Relaxed structures: BaTiO3

One point defect at a time was put into strained BaTiO3: O vacancy (5-fold site); Ba vacancy. The perfect cell has 40 atoms. Its lattice was held, and the atoms relaxed.

BaTiO3 (Cmm2), under +2.4% of biaxial strain in the (110) plane, relaxed in PBE:
{"group": "Cmm2", "cell": {"a": 5.574, "b": 5.771, "c": 4.304}, "sites": [["Ba", "2b", 0, 0.5, 0.4004], ["O", "2a", 0, 0, 0.4693], ["O", "4c", 0.25, 0.25, 0.942], ["Ti", "2a", 0, 0, 0.8864]]}

A neutral O vacancy (5-fold site) in BaTiO3 (Cmm2), under +2.4% of biaxial strain in the (110) plane, 40-atom cell, spin-polarized, relaxed in PBE:
{"group": "Imm2", "cell": {"a": 11.148, "b": 11.542, "c": 8.608}, "sites": [["Ba", "4c", 0.2455, 0.5, 0.2959], ["Ba", "4c", 0.2491, 0, 0.2967], ["Ba", "4d", 0, 0.2511, 0.2979], ["Ba", "4d", 0, 0.2547, 0.7967], ["O", "2a", 0, 0, 0.786], ["O", "2b", 0, 0.5, 0.2646], ["O", "2b", 0, 0.5, 0.7664], ["O", "8e", 0.1232, 0.1228, 0.5304], ["O", "8e", 0.1237, 0.1235, 0.0379], ["O", "8e", 0.125, 0.3748, 0.5292], ["O", "8e", 0.1254, 0.3749, 0.0282], ["O", "8e", 0.249, 0.2484, 0.7672], ["Ti", "2a", 0, 0, 0.0152], ["Ti", "2a", 0, 0, 0.5615], ["Ti", "2b", 0, 0.5, 0.0538], ["Ti", "2b", 0, 0.5, 0.5557], ["Ti", "8e", 0.2497, 0.2499, 0.0563]]}
